Computed properties of Cu2Co2Al7 (C2/m)

Cu2Co2Al7 was built from Fe2Co2Al7 (C2/m) by replacing Fe by Cu.

Structure relaxed by r2SCAN in the program VASP. Relaxed separately: the machine-learned potential MACE-MPA-0 and BEEF-vdW (VASP).

Computing times, on virtual CPUs of a shared Intel Xeon server
Method | k-points | One run
r2SCAN (VASP) | 8×8×6 | 3 min on 8 CPUs
BEEF-vdW (VASP) | 8×8×6 | 2.5 min on 4 CPUs
MACE-MPA-0 | n/a | under 1 s on 1 CPU
One run is the wall time to compute the 11-atom cell from scratch, at fixed geometry with those k-points, plus any analysis of its bands, orbitals and charges, which differs between methods.

The properties listed below are for a state with no moment on Co. BEEF-vdW is a GGA with nonlocal correlation for dispersion forces, fitted with surface chemistry in mind. The density of states is a broadened average over interpolated bands, and can be 20% or more from the value at the Fermi level itself.

The crystal is monoclinic, C2/m (No. 12), with a = 5.989 Å, b = 7.555 Å, c = 6.603 Å, β = 102.5°. Its sites are Al 2c (0, 0, 1/2), 4i (0.822, 0, 0.074), 8j (0.279, 0.201, 0.299); Cu 4i (0.606, 0, 0.355); Co 4g (0, 0.291, 0).

At 0 K, MACE-MPA-0 finds no imaginary vibration in a supercell of 44 atoms.

Property | Method and value
Formation energy (eV/atom) | r2SCAN gives −0.267, MACE-MPA-0 gives −0.302, BEEF-vdW gives −0.270
Volume per atom (Å³) | r2SCAN gives 13.26, MACE-MPA-0 gives 13.54, BEEF-vdW gives 13.74
Bulk modulus (GPa) | MACE-MPA-0 gives 121
Density of states within 0.4 eV of E_F (states/eV per atom) | r2SCAN gives 0.33, BEEF-vdW gives 0.36

It has no band gap in r2SCAN. The force field EAM disagrees on the volume per atom, giving 15.17 Å³.